Relaxed structures from a DFT study of Ta on Si's site in Si3N4 (P31c)

They can include metastable forms and reference structures, such as a clean host or a free molecule. Learned potentials proposed many of the starting structures, and made any amorphous part.

A periodic cell (N48Si35Ta, charge +1), relaxed in r2SCAN:
84
Lattice="3.8763 -6.7139 5.6197 -7.7525 0 5.6197 -3.8763 -6.7139 -5.6197" pbc="T T T"
N -3.867 -6.746 -3.963
N -2.645 -8.883 -2.579
N -6.332 -6.687 -2.578
N -2.598 -4.601 -2.588
N -5.041 -9.342 -1.292
N -8.792 -6.37 -1.251
N -1.023 -6.373 -1.273
N -1.157 -2.624 -1.273
Si -3.604 -8.397 -1.203
N -3.88 -6.696 -1.175
Si -2.557 -5.579 -1.153
N -5.604 -4.398 -1.208
Si -5.518 -6.128 -1.146
Ta -1.286 -10.059 -0.044
Si -6.182 -9.596 -0.003
Si -7.976 -7.251 0.008
Si -0.183 -7.152 0.005
Si -5.228 -3.257 0.031
Si -2.308 -2.889 0.003
N -2.715 -8.782 0.234
N -6.333 -6.733 0.234
N -2.673 -4.574 0.226
N -5.56 -9.025 1.531
N -8.785 -7.009 1.541
N -1.042 -7.028 1.518
N -5.026 -4.075 1.547
N -1.69 -2.318 1.535
Si -10.296 -7.856 1.646
Si 0.335 -11.775 1.701
N -1.148 -10.89 1.706
Si -2.584 -7.803 1.675
Si -5.516 -7.291 1.657
N -3.894 -6.695 1.664
Si -3.571 -5 1.651
Si -1.636 -0.587 1.654
N -3.881 -11.188 2.5
N -7.739 -4.472 2.486
N -0.029 -4.509 2.453
Si 1.535 -3.86 2.701
Si -4.102 -12.872 2.825
Si -5.232 -10.156 2.802
Si -7.967 -6.153 2.812
Si -0.235 -6.197 2.813
Si -6.172 -3.814 2.805
Si -1.366 -3.457 2.798
Si -9.08 -3.436 2.812
Si -2.34 -10.54 2.904
N -6.524 -11.302 3.025
N -2.657 -8.839 3.042
N 1.369 -6.821 3.015
N -6.332 -6.697 3.047
N -2.639 -4.604 3.034
N -6.54 -2.134 3.035
N 2.179 -4.562 4.15
N -4.992 -9.36 4.341
N -5.548 -4.387 4.322
Si -6.471 -12.308 4.434
N -1.029 -6.405 4.351
Si 2.227 -6.274 4.397
Si -3.546 -8.402 4.468
N -3.872 -6.709 4.467
Si -5.491 -6.111 4.45
Si -2.557 -5.585 4.459
Si -7.427 -1.727 4.462
N -7.611 -8.801 5.22
N -0.001 -8.948 5.315
N -3.87 -2.218 5.294
Si -6.12 -9.582 5.61
Si -0.229 -7.264 5.633
Si -5.209 -3.264 5.587
N -6.713 -11.236 5.8
N 1.424 -6.739 5.839
N -2.66 -4.569 5.838
N -6.499 -2.129 5.846
N -2.624 -8.808 5.855
N -6.306 -6.64 5.869
N -5.531 -9.036 7.135
N -5.032 -4.091 7.103
Si -5.498 -7.297 7.249
N -1.027 -7.011 7.168
Si -2.558 -7.824 7.28
N -3.877 -6.705 7.282
Si -3.566 -5.006 7.251
N -3.876 -6.749 10.074

A periodic cell (N48Si35Ta, charge -1, atomic moments summing to 1.4 μB), relaxed in r2SCAN:
84
Lattice="3.8763 -6.7139 5.6197 -7.7525 0 5.6197 -3.8763 -6.7139 -5.6197" pbc="T T T"
N -3.862 -6.74 -3.986
N -2.689 -8.876 -2.625
N -6.334 -6.703 -2.57
N -2.559 -4.622 -2.599
N -5.032 -9.344 -1.296
N -8.785 -6.375 -1.254
N -1.008 -6.358 -1.268
N -1.146 -2.634 -1.274
Si -3.552 -8.419 -1.171
N -3.877 -6.691 -1.193
Si -2.55 -5.583 -1.162
N -5.658 -4.398 -1.153
Si -5.508 -6.124 -1.148
Ta -1.124 -10.189 -0.037
Si -6.164 -9.59 -0.005
Si -7.965 -7.248 0.007
Si -0.183 -7.177 0.01
Si -5.234 -3.251 0.04
Si -2.307 -2.885 -0.001
N -2.694 -8.773 0.222
N -6.322 -6.74 0.237
N -2.677 -4.569 0.221
N -5.578 -9.022 1.545
N -8.773 -7.017 1.542
N -1.044 -7.015 1.518
N -1.699 -2.308 1.53
Si -10.304 -7.847 1.635
Si -2.571 -7.843 1.622
N -5.011 -4.06 1.557
Si -1.63 -0.569 1.647
Si 0.301 -11.754 1.699
Si -5.502 -7.288 1.661
N -3.886 -6.695 1.668
Si -3.562 -5.007 1.651
N -1.124 -10.901 1.866
N -0.055 -4.509 2.391
N -3.878 -11.179 2.516
N -7.721 -4.47 2.477
Si 1.508 -3.848 2.678
Si -4.089 -12.861 2.828
Si -5.224 -10.152 2.812
Si -7.963 -6.151 2.817
Si -0.231 -6.195 2.801
Si -6.164 -3.806 2.802
Si -9.072 -3.442 2.802
Si -1.358 -3.448 2.793
Si -2.33 -10.518 2.923
N -6.515 -11.299 3.028
N -2.657 -8.82 3.049
N 1.349 -6.866 3.028
N -6.32 -6.681 3.048
N -2.646 -4.587 3.04
N -6.535 -2.125 3.025
N 2.128 -4.594 4.032
N -4.964 -9.358 4.345
N -5.544 -4.373 4.316
Si -6.468 -12.301 4.447
N -1.026 -6.388 4.351
Si 2.231 -6.215 4.391
Si -3.537 -8.386 4.46
N -3.872 -6.692 4.475
Si -5.494 -6.1 4.465
Si -2.554 -5.573 4.459
Si -7.429 -1.711 4.45
N -7.536 -8.754 5.195
N -0.004 -8.944 5.312
N -3.855 -2.211 5.276
Si -6.112 -9.566 5.61
Si -0.221 -7.253 5.627
Si -5.199 -3.245 5.574
N -6.651 -11.239 5.813
N 1.425 -6.74 5.834
N -2.66 -4.561 5.843
N -6.485 -2.109 5.82
N -2.617 -8.783 5.857
N -6.303 -6.6 5.89
N -5.492 -9.029 7.136
N -5.033 -4.063 7.078
N -1.021 -6.998 7.167
Si -2.559 -7.801 7.278
Si -5.506 -7.29 7.262
N -3.88 -6.687 7.285
Si -3.58 -4.982 7.263
N -3.871 -6.745 10.063

A periodic cell (N48Si35Ta, charge -3), relaxed in r2SCAN:
84
Lattice="3.8763 -6.7139 5.6197 -7.7525 0 5.6197 -3.8763 -6.7139 -5.6197" pbc="T T T"
Si -5.446 -6.99 -3.977
N -3.705 -6.77 -3.973
N -2.617 -8.88 -2.572
N -2.611 -4.571 -2.577
N -6.415 -6.851 -2.48
N -1.742 -11.279 -1.363
N -4.998 -9.326 -1.267
N -8.799 -6.403 -1.255
N -1.026 -6.35 -1.263
N -5.594 -4.361 -1.312
N -1.142 -2.615 -1.263
Si -3.539 -8.365 -1.183
N -3.89 -6.656 -1.188
Si -5.532 -6.09 -1.198
Si -2.57 -5.538 -1.155
Si -6.136 -9.579 0.009
Si -7.94 -7.249 -0.004
Si -0.218 -7.185 0.023
Si -5.271 -3.274 -0.036
Si -2.304 -2.788 0.044
N -2.686 -8.673 0.226
N -6.318 -6.685 0.237
N -2.655 -4.523 0.235
Ta -1.224 -10.129 0.334
N -1.059 -6.966 1.538
N -5.05 -4.065 1.522
N -1.664 -2.228 1.55
N -5.568 -8.995 1.558
N -8.704 -7.062 1.554
Si -3.56 -4.963 1.642
N -1.475 -11.869 1.663
Si 0.247 -11.679 1.689
Si -10.239 -7.883 1.657
Si -2.586 -7.825 1.685
Si -5.496 -7.251 1.654
N -3.89 -6.642 1.685
N -3.881 -11.174 2.515
N -7.748 -4.459 2.501
N -0.017 -4.465 2.467
Si -2.199 -10.484 2.616
Si -4.08 -12.86 2.835
Si -5.193 -10.139 2.84
Si -7.968 -6.149 2.823
Si -0.232 -6.149 2.806
Si 1.569 -3.857 2.827
Si -6.177 -3.801 2.798
Si -9.107 -3.42 2.825
Si -1.347 -3.376 2.785
N -6.503 -11.301 3.025
N 1.37 -6.784 2.982
N -2.639 -4.547 3.039
N -6.531 -2.121 3.034
N -2.779 -8.772 3.081
N -6.322 -6.66 3.05
N -1.034 -6.383 4.347
N -5.539 -4.365 4.322
Si -6.461 -12.31 4.44
N -5.044 -9.336 4.387
Si 2.221 -6.232 4.387
Si -2.559 -5.558 4.45
Si -3.602 -8.387 4.486
N -3.888 -6.665 4.51
Si -5.503 -6.09 4.465
Si -7.42 -1.712 4.474
N -0.045 -8.967 5.301
N -7.639 -8.794 5.263
N -3.836 -2.225 5.305
Si -0.236 -7.287 5.61
Si -5.182 -3.263 5.612
Si -6.196 -9.596 5.659
N 1.426 -6.924 5.72
N -6.614 -11.28 5.791
N -2.655 -4.551 5.843
N -6.458 -2.135 5.829
N -2.65 -8.802 5.86
N -6.326 -6.615 5.868
N -5.49 -9.017 7.142
N -5.023 -4.083 7.142
Si -5.505 -7.284 7.237
N -1.03 -6.995 7.151
Si -2.553 -7.813 7.273
N -3.875 -6.692 7.278
Si -3.552 -4.991 7.268
N -3.875 -6.746 10.05

A periodic cell (N48Si35Ta, charge -2, atomic moments summing to 0.6 μB), relaxed in r2SCAN:
84
Lattice="3.8763 -6.7139 5.6197 -7.7525 0 5.6197 -3.8763 -6.7139 -5.6197" pbc="T T T"
Si -5.452 -7.012 -3.976
N -3.703 -6.862 -3.98
N -2.601 -8.898 -2.558
N -2.615 -4.575 -2.598
N -6.407 -6.807 -2.501
N -1.745 -11.279 -1.355
N -5.005 -9.318 -1.279
N -1.032 -6.352 -1.266
N -5.59 -4.34 -1.316
N -1.154 -2.614 -1.266
Si -3.548 -8.364 -1.19
N -3.895 -6.654 -1.209
N -8.802 -6.371 -1.244
Si -5.533 -6.071 -1.197
Si -2.574 -5.54 -1.152
Si -6.139 -9.575 0.003
Si -7.94 -7.244 -0.008
Si -0.223 -7.176 0.028
Si -5.266 -3.259 -0.032
Si -2.307 -2.8 0.045
N -2.7 -8.675 0.224
N -6.317 -6.68 0.23
N -2.664 -4.523 0.229
Ta -1.272 -10.109 0.28
N -5.564 -8.993 1.549
N -8.712 -7.059 1.549
N -1.066 -6.963 1.541
N -5.047 -4.058 1.518
N -1.679 -2.221 1.548
Si -5.498 -7.251 1.649
Si -3.565 -4.961 1.644
Si 0.343 -11.873 1.69
N -1.351 -11.783 1.669
Si -10.207 -7.945 1.656
Si -2.594 -7.813 1.685
N -3.895 -6.64 1.678
N -3.863 -11.167 2.489
N -7.747 -4.466 2.498
N -0.02 -4.466 2.468
Si -2.201 -10.464 2.629
Si -4.089 -12.848 2.834
Si -5.186 -10.136 2.823
Si -7.964 -6.156 2.824
Si -0.239 -6.148 2.813
Si 1.568 -3.873 2.823
Si -6.175 -3.803 2.794
Si -9.096 -3.421 2.818
Si -1.353 -3.378 2.78
N -6.5 -11.292 3.033
N 1.365 -6.789 2.993
N -2.639 -4.548 3.037
N -6.54 -2.125 3.035
N -2.774 -8.763 3.083
N -6.325 -6.674 3.051
N -5.535 -4.374 4.312
Si -6.475 -12.296 4.447
N -5.038 -9.343 4.378
N -1.039 -6.38 4.352
Si 2.213 -6.233 4.396
Si -3.597 -8.38 4.49
N -3.89 -6.665 4.51
Si -5.504 -6.096 4.463
Si -2.563 -5.555 4.452
Si -7.422 -1.717 4.476
N -0.037 -8.951 5.304
N -7.65 -8.805 5.305
N -3.839 -2.219 5.298
Si -6.176 -9.579 5.645
Si -0.244 -7.273 5.623
Si -5.171 -3.279 5.6
N -6.659 -11.258 5.827
N 1.409 -6.856 5.757
N -2.657 -4.547 5.845
N -6.455 -2.161 5.822
N -2.652 -8.797 5.864
N -6.329 -6.622 5.869
N -5.504 -9.017 7.143
N -5.023 -4.086 7.142
Si -5.508 -7.278 7.244
N -1.038 -6.991 7.164
Si -2.559 -7.812 7.279
N -3.878 -6.69 7.289
Si -3.552 -4.99 7.271
N -3.879 -6.744 10.072

A periodic cell (N48Si35Ta, atomic moments summing to 0.7 μB), relaxed in r2SCAN:
84
Lattice="3.8763 -6.7139 5.6197 -7.7525 0 5.6197 -3.8763 -6.7139 -5.6197" pbc="T T T"
N -3.866 -6.745 -3.966
N -2.669 -8.882 -2.589
N -6.343 -6.7 -2.572
N -2.6 -4.598 -2.589
N -5.042 -9.343 -1.286
N -1.027 -6.353 -1.27
N -1.157 -2.631 -1.271
Si -3.585 -8.408 -1.178
N -3.887 -6.691 -1.183
N -8.797 -6.374 -1.248
Si -2.567 -5.575 -1.153
N -5.627 -4.396 -1.195
Si -5.52 -6.127 -1.147
Ta -1.232 -10.051 -0.047
Si -6.179 -9.595 0.001
Si -7.978 -7.252 0.011
Si -0.185 -7.152 0.001
Si -5.237 -3.256 0.031
Si -2.313 -2.885 0.006
N -2.717 -8.734 0.246
N -6.336 -6.733 0.238
N -2.683 -4.569 0.23
N -5.574 -9.022 1.542
N -8.787 -7.012 1.544
N -1.039 -7.018 1.521
N -1.697 -2.315 1.538
Si -10.305 -7.859 1.649
N -5.029 -4.066 1.551
Si 0.31 -11.764 1.705
N -1.182 -10.943 1.735
Si -2.582 -7.801 1.668
Si -5.515 -7.286 1.661
N -3.9 -6.683 1.682
Si -3.576 -4.995 1.658
Si -1.636 -0.579 1.655
N -0.039 -4.508 2.442
N -3.894 -11.189 2.506
N -7.742 -4.468 2.48
Si 1.529 -3.864 2.726
Si -4.104 -12.871 2.83
Si -5.238 -10.156 2.81
Si -0.235 -6.194 2.814
Si -7.972 -6.149 2.816
Si -6.177 -3.812 2.805
Si -1.363 -3.453 2.804
Si -9.087 -3.435 2.809
Si -2.345 -10.543 2.895
N -6.527 -11.304 3.031
N -2.656 -8.836 3.046
N 1.356 -6.845 3.02
N -6.334 -6.686 3.048
N -2.647 -4.593 3.042
N -6.545 -2.132 3.033
N 2.183 -4.597 4.111
N -4.984 -9.366 4.347
N -5.55 -4.381 4.321
Si -6.479 -12.309 4.444
N -1.032 -6.4 4.355
Si 2.229 -6.26 4.388
Si -3.547 -8.403 4.465
N -3.875 -6.707 4.474
Si -5.495 -6.106 4.457
Si -2.561 -5.581 4.464
Si -7.43 -1.728 4.464
N -7.573 -8.754 5.159
N -0.008 -8.947 5.314
N -3.87 -2.218 5.294
Si -6.135 -9.572 5.606
Si -0.227 -7.26 5.634
Si -5.21 -3.262 5.593
N -6.705 -11.237 5.806
N 1.425 -6.75 5.836
N -2.668 -4.568 5.846
N -6.498 -2.128 5.842
N -2.629 -8.801 5.858
N -6.309 -6.611 5.881
N -5.532 -9.033 7.134
N -5.04 -4.083 7.105
N -1.03 -7.01 7.171
Si -2.564 -7.818 7.281
Si -5.509 -7.293 7.251
N -3.885 -6.701 7.288
Si -3.581 -4.998 7.263
N -3.875 -6.759 10.08

A periodic cell (N48Si35Ta, charge -5), relaxed in r2SCAN:
84
Lattice="3.8763 -6.7139 5.6197 -7.7525 0 5.6197 -3.8763 -6.7139 -5.6197" pbc="T T T"
N -3.702 -6.759 -4.099
Si -5.439 -6.893 -3.937
N -2.703 -8.847 -2.659
N -2.618 -4.606 -2.632
N -6.441 -6.899 -2.459
N -1.987 -11.12 -1.408
N -5.005 -9.36 -1.282
N -3.927 -6.655 -1.254
N -8.823 -6.56 -1.325
N -1.042 -6.413 -1.266
N -1.145 -2.633 -1.258
Si -3.552 -8.367 -1.212
Si -5.551 -6.064 -1.219
Si -2.589 -5.559 -1.212
N -5.663 -4.333 -1.222
Si -6.123 -9.605 0.014
Si -7.929 -7.278 -0.036
Si -0.248 -7.324 0.017
Si -5.272 -3.242 0.001
Si -2.297 -2.814 0.047
N -2.675 -8.636 0.158
N -6.309 -6.707 0.228
N -2.678 -4.544 0.205
Ta -1.284 -10.323 0.375
Si 0.333 -11.684 1.421
N -8.681 -7.111 1.537
N -5.032 -4.059 1.538
N -1.697 -2.217 1.545
N -5.567 -9.014 1.563
Si -10.251 -7.87 1.589
Si -2.565 -7.886 1.649
Si -5.49 -7.267 1.649
N -1.031 -7.031 1.565
Si -3.56 -4.991 1.632
N -3.881 -6.669 1.675
N -1.45 -11.822 1.942
N -0.088 -4.473 2.347
N -7.739 -4.489 2.535
N -3.932 -11.195 2.589
Si -2.265 -10.499 2.702
Si 1.468 -3.818 2.738
Si -4.098 -12.909 2.842
Si -7.981 -6.18 2.824
Si -0.183 -6.157 2.802
Si -6.178 -3.826 2.803
Si -9.117 -3.456 2.824
Si -1.379 -3.38 2.754
Si -5.232 -10.129 2.893
N -6.326 -6.683 3.045
N -2.66 -4.556 3.04
N -6.536 -2.15 3.011
N -6.544 -11.287 3.075
N -2.803 -8.767 3.098
N 1.427 -6.71 3.057
N -1.025 -6.363 4.34
N -5.544 -4.398 4.326
N -5.093 -9.264 4.391
Si -7.43 -1.699 4.437
Si -6.4 -12.304 4.513
Si -3.637 -8.376 4.496
N -3.895 -6.654 4.514
Si -5.528 -6.131 4.485
Si -2.56 -5.562 4.453
Si 2.364 -5.968 4.579
N -7.67 -8.955 5.329
N -0.03 -8.942 5.307
N -3.82 -2.261 5.301
Si -0.198 -7.247 5.606
Si -5.178 -3.281 5.592
Si -6.193 -9.717 5.73
N 1.425 -6.791 5.787
N -6.452 -2.152 5.782
N -5.927 -11.415 5.873
N -2.661 -8.787 5.862
N -6.356 -6.69 5.871
N -2.65 -4.57 5.867
N -1.039 -6.995 7.133
N -5.044 -4.083 7.128
N -5.5 -9.013 7.187
Si -2.567 -7.806 7.272
Si -5.531 -7.283 7.301
N -3.886 -6.69 7.269
Si -3.57 -4.995 7.3
N -3.824 -6.739 9.989

A periodic cell (N48Si35Ta, charge -5, atomic moments summing to 1.1 μB), relaxed in r2SCAN:
84
Lattice="3.8763 -6.7139 5.6197 -7.7525 0 5.6197 -3.8763 -6.7139 -5.6197" pbc="T T T"
N -3.692 -6.746 -4.085
Si -5.43 -6.898 -3.948
N -2.679 -8.86 -2.643
N -2.602 -4.59 -2.59
N -6.437 -6.901 -2.467
N -1.793 -11.206 -1.437
N -5.002 -9.35 -1.28
N -8.819 -6.565 -1.317
N -3.924 -6.644 -1.261
N -1.03 -6.383 -1.271
N -1.147 -2.615 -1.257
Si -3.553 -8.353 -1.214
Si -5.547 -6.058 -1.225
Si -2.577 -5.562 -1.186
N -5.658 -4.333 -1.235
Si -6.115 -9.604 0.019
Si -7.919 -7.284 -0.027
Si -0.256 -7.303 0.009
Si -5.276 -3.252 -0.003
N -2.666 -8.597 0.135
Si -2.299 -2.82 0.053
N -6.301 -6.709 0.223
N -2.668 -4.544 0.221
Ta -1.316 -10.287 0.409
N -8.678 -7.101 1.539
N -1.041 -6.988 1.547
N -5.027 -4.058 1.541
N -1.679 -2.222 1.542
Si 0.32 -11.635 1.552
N -5.566 -9.018 1.569
Si -10.244 -7.867 1.605
Si -5.469 -7.268 1.647
Si -3.556 -5.011 1.639
Si -2.514 -7.948 1.661
N -3.863 -6.684 1.681
N -1.439 -11.837 1.911
N -0.046 -4.467 2.414
N -7.74 -4.472 2.519
N -3.92 -11.2 2.609
Si -2.254 -10.455 2.672
Si -4.09 -12.902 2.844
Si -7.971 -6.169 2.82
Si -0.221 -6.155 2.793
Si -6.177 -3.814 2.799
Si 1.53 -3.829 2.769
Si -9.112 -3.437 2.824
Si -1.364 -3.378 2.765
Si -5.217 -10.131 2.901
N 1.381 -6.775 3.013
N -6.318 -6.669 3.036
N -2.647 -4.558 3.039
N -6.546 -2.134 3.023
N -6.527 -11.305 3.061
N -2.855 -8.764 3.123
N -1.032 -6.377 4.341
N -5.547 -4.383 4.321
N -5.114 -9.285 4.414
Si 2.251 -6.131 4.412
Si -6.389 -12.324 4.48
Si -3.67 -8.38 4.52
N -3.903 -6.649 4.532
Si -5.528 -6.115 4.477
Si -2.565 -5.565 4.452
Si -7.43 -1.692 4.46
N -7.691 -8.903 5.271
N -0.032 -8.949 5.318
N -3.814 -2.262 5.3
Si -0.217 -7.26 5.612
Si -5.175 -3.274 5.589
Si -6.273 -9.705 5.723
N 1.419 -6.799 5.761
N -6.447 -2.144 5.793
N -6.079 -11.418 5.854
N -2.664 -8.789 5.871
N -6.358 -6.659 5.865
N -2.641 -4.572 5.864
N -1.041 -6.995 7.139
N -5.03 -4.08 7.116
N -5.51 -9.021 7.168
Si -5.533 -7.3 7.25
Si -2.569 -7.806 7.275
N -3.894 -6.692 7.282
Si -3.563 -4.994 7.293
N -3.861 -6.722 10.033

A periodic cell (N48Si35Ta, charge -4, atomic moments summing to 0.6 μB), relaxed in r2SCAN:
84
Lattice="3.8763 -6.7139 5.6197 -7.7525 0 5.6197 -3.8763 -6.7139 -5.6197" pbc="T T T"
N -3.928 -6.701 -4.004
N -2.762 -8.778 -2.709
N -6.364 -6.716 -2.568
N -2.624 -4.652 -2.611
N -5.063 -9.362 -1.253
N -1.035 -6.377 -1.253
N -1.185 -2.664 -1.276
Si -3.505 -8.546 -1.157
N -3.891 -6.75 -1.173
N -8.76 -6.38 -1.239
Si -5.506 -6.168 -1.162
Si -2.598 -5.615 -1.165
N -5.643 -4.426 -1.192
Ta -1.366 -10.371 -0.346
Si -6.207 -9.647 0.024
Si -7.964 -7.257 0.002
Si -0.223 -7.268 0.016
Si -5.285 -3.288 0.034
Si -2.34 -2.864 0.02
N -6.324 -6.742 0.249
N -2.702 -4.582 0.224
N -2.682 -8.778 0.28
N -8.792 -7.009 1.522
Si 0.236 -11.716 1.623
N -5.594 -9.032 1.563
Si -10.358 -7.799 1.563
Si -2.549 -7.84 1.65
N -1.017 -7.022 1.569
N -5.05 -4.094 1.55
N -1.712 -2.373 1.579
N -1.099 -10.72 1.727
Si -5.506 -7.299 1.67
N -3.889 -6.703 1.699
Si -3.57 -5.015 1.669
Si -1.665 -0.629 1.67
N -3.779 -11.164 2.481
N -7.781 -4.483 2.463
N -0.027 -4.508 2.491
Si -4.136 -12.826 2.818
Si -5.147 -10.177 2.796
Si -8.003 -6.169 2.823
Si -6.222 -3.82 2.78
Si -9.145 -3.457 2.801
Si -1.349 -3.489 2.85
N -6.247 -11.456 2.947
Si -2.253 -10.489 2.875
Si -0.206 -6.174 2.875
Si 1.556 -3.79 2.909
N -6.35 -6.686 3.049
N -6.588 -2.143 2.997
N -2.662 -8.807 3.083
N 1.386 -6.753 3.125
N -2.661 -4.617 3.07
N -4.991 -9.368 4.349
N -5.596 -4.38 4.282
Si -6.467 -12.318 4.437
N -1.072 -6.418 4.394
Si -7.484 -1.695 4.42
Si -3.575 -8.39 4.477
N -3.914 -6.7 4.498
Si -5.537 -6.107 4.494
Si -2.595 -5.566 4.548
Si 2.262 -5.961 4.576
N -7.647 -8.848 5.162
N -0.068 -9.004 5.301
N -3.872 -2.211 5.267
Si -5.252 -3.227 5.537
Si -6.192 -9.569 5.599
Si -0.238 -7.307 5.639
N -6.591 -11.261 5.814
N 1.413 -6.986 5.843
N -6.51 -2.064 5.756
N -2.664 -8.807 5.875
N -6.35 -6.659 5.895
N -2.761 -4.569 5.913
N -5.202 -4.019 6.986
N -5.589 -9.02 7.157
N -1.044 -7.031 7.174
Si -2.616 -7.77 7.279
Si -5.553 -7.262 7.333
N -3.935 -6.674 7.318
Si -3.82 -4.897 7.566
N -4.701 -4.578 9.131
N -3.864 -6.76 10.089

A periodic cell (N48Si35Ta, charge +1), relaxed in r2SCAN:
84
Lattice="3.8763 -6.7139 5.6197 -7.7525 0 5.6197 -3.8763 -6.7139 -5.6197" pbc="T T T"
N -3.88 -6.723 -3.966
N -2.645 -8.854 -2.625
N -6.321 -6.683 -2.595
N -2.632 -4.608 -2.589
N -1.64 -11.141 -1.315
N -5.054 -9.323 -1.309
Si -3.578 -8.439 -1.253
N -8.791 -6.414 -1.285
N -1.032 -6.398 -1.269
N -1.168 -2.617 -1.279
Si -5.503 -6.166 -1.151
Si -2.566 -5.588 -1.159
N -5.533 -4.441 -1.241
N -3.863 -6.742 -1.139
Si -1.3 -10.052 -0.033
Si -6.17 -9.6 -0.01
Si -8.002 -7.271 -0.008
Si -0.156 -7.252 -0.048
Si -5.234 -3.256 -0.003
Si -2.318 -2.879 -0.015
N -2.649 -8.958 0.102
N -6.369 -6.738 0.21
N -2.691 -4.566 0.218
N -1.157 -10.813 1.541
N -5.502 -9.013 1.525
N -8.796 -7.004 1.524
N -0.905 -6.954 1.506
N -5.051 -4.005 1.55
N -1.704 -2.315 1.522
Si 0.319 -11.74 1.647
Si -10.312 -7.837 1.62
Si -5.609 -7.276 1.647
Si -1.634 -0.583 1.636
Ta -2.611 -7.844 1.651
N -4.043 -6.567 1.654
Si -3.606 -4.906 1.651
N -3.879 -11.202 2.509
N -7.758 -4.465 2.5
N 0.016 -4.455 2.501
Si -4.1 -12.891 2.812
Si -5.228 -10.164 2.82
Si -8.004 -6.145 2.808
Si -0.159 -6.128 2.832
Si -6.196 -3.8 2.819
Si 1.6 -3.827 2.79
Si -9.111 -3.437 2.812
Si -1.356 -3.443 2.789
Si -2.29 -10.636 2.852
N -6.512 -11.307 3.024
N 1.452 -6.699 3.024
N -2.63 -4.601 3.022
N -6.549 -2.125 3.048
N -6.38 -6.711 3.051
N -2.633 -8.962 3.193
N -1.016 -6.401 4.328
N -5.55 -4.404 4.327
Si -6.441 -12.308 4.444
N -5.052 -9.343 4.353
N -3.856 -6.731 4.425
Si 2.268 -6.152 4.447
Si -5.489 -6.132 4.43
Si -2.547 -5.588 4.45
Si -3.594 -8.442 4.541
Si -7.445 -1.707 4.46
N -7.75 -8.952 5.306
N -0.011 -8.94 5.279
N -3.871 -2.243 5.322
Si -6.185 -9.613 5.631
Si -0.213 -7.258 5.614
Si -5.224 -3.28 5.61
N -6.563 -11.296 5.833
N -6.279 -6.745 5.817
N 1.428 -6.728 5.832
N -2.648 -4.576 5.835
N -6.504 -2.123 5.831
N -2.644 -8.835 5.885
N -1.016 -7.026 7.148
N -5.026 -4.105 7.133
N -5.569 -9.03 7.153
Si -2.546 -7.832 7.29
Si -5.484 -7.297 7.257
N -3.86 -6.712 7.26
Si -3.553 -5.014 7.253
N -3.866 -6.724 10.084

A periodic cell (N48Si35Ta, charge -1), relaxed in r2SCAN:
84
Lattice="3.8763 -6.7139 5.6197 -7.7525 0 5.6197 -3.8763 -6.7139 -5.6197" pbc="T T T"
N -3.875 -6.747 -3.972
N -2.646 -8.876 -2.62
N -6.326 -6.711 -2.579
N -2.629 -4.633 -2.596
N -1.62 -11.15 -1.327
N -5.086 -9.303 -1.332
N -8.792 -6.415 -1.28
N -1.176 -2.604 -1.294
Si -3.565 -8.485 -1.217
N -3.853 -6.785 -1.154
N -1.051 -6.417 -1.245
N -5.489 -4.523 -1.199
Si -5.494 -6.226 -1.11
Si -2.582 -5.603 -1.142
Si -5.286 -3.207 -0.064
Si -1.34 -10.061 -0.009
Si -6.19 -9.587 -0.031
Si -8.008 -7.274 0.005
Si -0.24 -7.268 0.041
Si -2.332 -2.861 -0.032
N -2.723 -9.074 0.126
N -6.381 -6.782 0.242
N -2.682 -4.534 0.2
N -1.154 -10.917 1.511
N -5.509 -9.024 1.493
N -8.807 -7.021 1.538
N -5.057 -3.919 1.529
N -1.696 -2.308 1.501
Si 0.335 -11.771 1.63
Si -10.32 -7.862 1.629
N -1.02 -6.958 1.559
N -4.094 -6.461 1.564
Si -3.63 -4.87 1.618
Si -1.637 -0.58 1.64
Si -5.56 -7.28 1.707
Ta -2.815 -7.952 1.795
N -3.834 -11.184 2.541
N -7.764 -4.484 2.507
N 0.005 -4.456 2.504
Si -4.094 -12.878 2.818
Si -5.2 -10.141 2.814
Si -8.013 -6.17 2.838
Si -0.212 -6.143 2.821
Si -6.202 -3.787 2.794
Si 1.591 -3.844 2.795
Si -9.118 -3.45 2.81
Si -1.365 -3.433 2.776
Si -2.196 -10.675 2.887
N -6.488 -11.313 3.001
N 1.424 -6.7 3.029
N -2.656 -4.556 3.008
N -6.576 -2.114 3.025
N -6.404 -6.745 3.085
N -2.239 -9.054 3.325
Si -3.575 -8.416 4.297
N -5.589 -4.398 4.32
Si -6.438 -12.302 4.433
N -5.054 -9.368 4.356
N -1.026 -6.35 4.351
Si 2.253 -6.152 4.443
Si -5.516 -6.137 4.45
Si -2.573 -5.557 4.429
Si -7.452 -1.699 4.444
N -3.872 -6.671 4.451
N -0.016 -8.913 5.278
N -3.901 -2.245 5.308
N -7.772 -8.965 5.354
Si -6.184 -9.613 5.629
Si -0.235 -7.237 5.613
Si -5.243 -3.288 5.602
N -6.54 -11.308 5.83
N -2.699 -8.789 5.821
N -6.333 -6.737 5.843
N 1.419 -6.722 5.837
N -2.664 -4.556 5.825
N -6.519 -2.128 5.822
N -5.036 -4.105 7.128
N -5.577 -9.035 7.161
Si -2.581 -7.833 7.237
N -1.035 -7.005 7.153
Si -3.555 -5.009 7.242
Si -5.509 -7.297 7.258
N -3.887 -6.7 7.269
N -3.873 -6.717 10.081
